Relaxed structures: SrAl2Si2

In SrAl2Si2, every Al atom was replaced by Ti, Zn or Sn. Each began in the structure of SrAl2Si2, and the atoms and the lattice relaxed within its symmetry.

SrSn2Si2 (P-3m1), held on the lattice of SrAl2Si2, relaxed in PBE (GPAW):
{"group": "P-3m1", "cell": {"a": 4.209, "c": 7.448}, "sites": [["Si", "2d", "1/3", "2/3", 0.2501], ["Sn", "2d", "1/3", "2/3", 0.6391], ["Sr", "1a", 0, 0, 0]]}
